Computed properties of Pb2CdSeTe2 (Imm2)

This crystal was derived from Pb2SnSeTe2 (Imm2; itself made from PbTe by substitution) by replacing Sn by Cd.

How was it computed?
r2SCAN: meta-GGA DFT, gave the structure
HSE06: hybrid DFT, relaxed for itself
PBEsol: plane-wave DFT, relaxed for itself
PET-OMat-S: machine-learned potential, relaxed for itself

Computing times, on virtual CPUs of a shared AMD EPYC server
Method | k-points | One run
r2SCAN | 9×9×9 | 3.5 min on 1 CPU
PBEsol | 9×9×9 | 2.4 min on 1 CPU
HSE06 | 9×9×9 | 2.1 min on 16 CPUs
PET-OMat-S | n/a | under 1 s on 1 CPU
One run is the wall time to compute the 6-atom cell from scratch, at fixed geometry with those k-points, plus any analysis of its bands, orbitals and charges, which differs between methods.

Spin-orbit coupling is left out of the properties listed below, though the crystal holds Pb and Te. The density of states is a broadened average over interpolated bands, and can be 20% or more from the value at the Fermi level itself.

What does the calculation predict?
Property | r2SCAN | HSE06 | PBEsol | PET-OMat-S
Band gap (eV) | 0.02 | 0.19 | 0.00 | n/a
Formation energy (eV/atom) | −0.510 | −0.470 | −0.369 | −0.406
Volume per atom (Å³) | 30.76 | 30.60 | 29.52 | 31.30
Density of states at E_F (states/eV per atom) | n/a | n/a | 0.11 | n/a

What is known of its stability?
At 0 K, PET-OMat-S finds it unstable, with imaginary vibration at the zone centre (down to 29i cm⁻¹).

Where are the atoms?
The crystal is orthorhombic (Imm2). Its primitive cell in extended XYZ format, in Å:
6
Lattice="-4.4126 0 0 0 6.3144 0 2.2063 -3.1572 -6.6229" pbc="T T T"
Se -2.206 3.157 -2.406
Cd 0 3.157 -4.256
Te -2.206 3.157 -6.397
Te 0 0 -4.464
Pb 0 3.157 -0.16
Pb -2.206 0 -2.186